GdCo12B6 (R-3m)

The starting structure is Materials Project mp-645286.

VASP relaxed the atoms and the lattice in PBE+U, with PBE PAW potentials (B, Co, Gd), a 520 eV cutoff, Gaussian smearing of 0.1 eV, U = 6 eV on Gd f and 5×5×5 k-points along the computed cell's own vectors. The spins are collinear and spin–orbit coupling is left out, so no moment has an orbital part. An atom's moment is the part within a sphere round it, so the atoms' moments needn't add up to the cell's. In a test, such moments on V to Ni lay typically 0.2 to 0.4 μB from measured ordered moments. In a test, a search of spin orders like the one below ended with antiparallel spins for three in four known antiferromagnets, and with parallel ones for seven in eight ferromagnets.

Computing times, on virtual CPUs of a shared server
Method | k-points | Work | Runs | Total CPU time
PBE+U (VASP) | 5×5×5 | 1 cell of 19 atoms, relaxed | 6 | 8.2 h
A total includes any relaxation, mostly from another method's geometry, and further runs for band edges, spin states, other properties or references, whose cells and meshes can differ.

The PBE+U formation energy is against the pure elements, each relaxed by the same method, and has no fitted corrections. In a test on known compounds, such values lay typically 0.05 eV per atom from measured enthalpies, and over 0.18 in one case of ten. It doesn't show whether the crystal is stable against other compounds.

The crystal is trigonal, R-3m (No. 166, hexagonal axes), with a = 9.392 Å, c = 7.409 Å. These and the sites are of the conventional cell, and the computed one has 19 atoms.

Element | Site | Position | Spin moment in PBE+U (μB)
B | 18h | 0.1854, 0.3709, 0.0467 | −0.04
Co | 18g | 0, 0.3673, 1/2 | 0.36
Co | 18h | 0.0901, 0.1801, 0.3670 | 0.92
Gd | 3a | 0, 0, 0 | −6.93

Property | Method and value
Net spin moment of the 19-atom cell | PBE+U gives 0.00 μB
Formation energy | PBE+U gives −0.348 eV/atom
Volume | PBE+U gives 9.93 Å³ per atom

In PBE+U the state given has antiparallel spins that cancel, and no gap or one of under 0.1 eV. Its spins started with sizes of 2.5 μB on Co and 7 μB on Gd. The crystal was first relaxed from a start with the spin of Gd opposed to those of the 3d metals, and two other patterns of signs were then tried at that geometry. The first state is the one given. The nearest other had parallel spins, with a net moment of 14.00 μB for this cell, and lay 4 meV per atom of Co or Gd above it. So small a difference leaves the true order open. The relaxation kept the symmetry of the atoms and their starting spins. Any distortions of under 0.02 Å were then averaged out.

The measured ordered moment of Co is 0.42 μB (Arnold et al., 2012; it includes the orbital moment).